Relaxed structures: La2O3

The crystal structure of La2O3 was changed from P-3m1 to R-3 or R-3c. The composition was held, and the atoms and the lattice relaxed within each structure's symmetry.

La2O3 (R-3), relaxed in LDA (VASP):
{"group": "R-3", "cell": {"a": 6.182, "c": 16.311}, "sites": [["La", "3a", 0, 0, 0], ["La", "3b", 0, 0, 0.5], ["La", "6c", 0, 0, 0.2085], ["O", "18f", 0.0199, 0.2963, 0.0993]]}
